Monoclinic Na4Zn2FeCuF12 from first principles

Na4Zn2FeCuF12 was derived from NaZnF3 (Cmcm) by making a 2 + 2 superlattice of Zn and Fe (001) planes, then replacing 50% of the Fe by Cu in an ordered pattern.

The geometry is from PBEsol (VASP, 520 eV cutoff) under symmetry constraints. Values from the machine-learned potential SevenNet-0 follow a separate relaxation.

Computing times, on virtual CPUs of a shared Intel Xeon server
Method | k-points | One run
PBEsol (VASP) | 11×11×2 | not given
r2SCAN (VASP) | 11×11×2 | not given
SevenNet-0 | n/a | under 1 s on 1 CPU
PBEsol+DMFT (w2dynamics) | 12×12×2 | 25 min on 16 CPUs
One run is the wall time to compute the 20-atom cell from scratch, at fixed geometry with those k-points, plus any analysis of its bands, orbitals and charges, which differs between methods. DMFT's k-points and times are for primitive cells, which can have fewer atoms, and one run covers its bands and all the iterations of its loop.

A machine-learned potential finds that this structure, once disturbed, distorts and gains at least 8 meV per atom. PBEsol often misses the gap of magnetic compounds like this one. The density of states is a broadened average over interpolated bands, and can be 20% or more from the value at the Fermi level itself. The spins were started parallel, and another order may lie lower.

Method | Formation energy (eV/atom) | Spin moment per atom (μB) | Volume per atom (Å³) | Density of states within 0.4 eV of E_F (states/eV per atom)
PBEsol | −2.316 | 0.25 | 11.58 | 0.24
SevenNet-0 | n/a | n/a | 12.08 | n/a

It has no band gap in PBEsol, and the states at the Fermi level are mainly Cu d and Fe d. In Quantum ESPRESSO, PBEsol gives a spin moment per atom of 0.19 μB. The hybrid HSE06 in the program VASP has no result, as it failed a test of convergence. Dynamical mean-field theory (PBEsol+DMFT in w2dynamics; U = 9.4 eV and J = 0.98 eV on Cu d; U = 7.2 eV and J = 0.82 eV on Fe d; a static U of 12 eV on F p) describes the paramagnet at 600 K. Such results depend on U and J, and a gap is typically 0.6 eV off. The paramagnet is an insulator, whose states are 97% Cu and Fe d just below the gap and 88% just above. It has a gap of about 4.8 eV and unscreened d moments of up to 3.9 μB.

At 0 K, SevenNet-0 finds it unstable, with imaginary vibration at the zone centre (down to 120i cm⁻¹).

The crystal is monoclinic (Cm). Its primitive cell in extended XYZ format, in Å:
20
Lattice="0.8773 -2.9101 0 -5.2736 -0.0026 -0.0037 -0.0135 -0.0041 -15.0843" pbc="T T T"
F -3.569 -2.663 -13.005
F -3.68 -2.697 -5.671
F -0.714 -0.215 -9.466
F -0.848 -0.256 -2.003
F -3.575 -1.078 -10.719
F -3.618 -1.091 -3.354
F -0.788 -1.825 -11.746
F -0.842 -1.841 -4.348
F -0.773 -1.82 -14.638
F -0.848 -1.843 -7.183
F -3.602 -1.086 -7.973
F -3.575 -1.078 -0.392
Na -2.423 -0.731 -13.399
Na -2.501 -0.754 -5.592
Na -1.938 -2.171 -9.327
Na -1.983 -2.185 -1.889
Cu -4.385 -2.909 -0.05
Zn -0.014 -0.004 -7.508
Zn -0.053 -0.016 -3.781
Fe -4.362 -2.902 -11.295